Relaxed structures: GaAl3O6

Biaxial strain was applied to GaAl3O6 in the (0001) plane. Positive strain is tensile. The atoms and the rest of the lattice relaxed, so that the only stress is the imposed one.

GaAl3O6 (R3), +0.8% biaxial strain in the (0001) plane, relaxed in PBE (VASP):
{"group": "R3", "cell": {"a": 4.911, "c": 13.189}, "sites": [["Al", "3a", 0, 0, 0.3493], ["Al", "3a", 0, 0, 0.6476], ["Al", "3a", 0, 0, 0.854], ["Ga", "3a", 0, 0, 0.1407], ["O", "9b", 0.0243, 0.3533, 0.9196], ["O", "9b", 0.0423, 0.6824, 0.4165]]}

GaAl3O6 (R3), +1.6% biaxial strain in the (0001) plane, relaxed in PBE (VASP):
{"group": "R3", "cell": {"a": 4.95, "c": 13.135}, "sites": [["Al", "3a", 0, 0, 0.1456], ["Al", "3a", 0, 0, 0.3528], ["Al", "3a", 0, 0, 0.6504], ["Ga", "3a", 0, 0, 0.8598], ["O", "9b", 0.0044, 0.3131, 0.747], ["O", "9b", 0.0154, 0.7092, 0.2501]]}
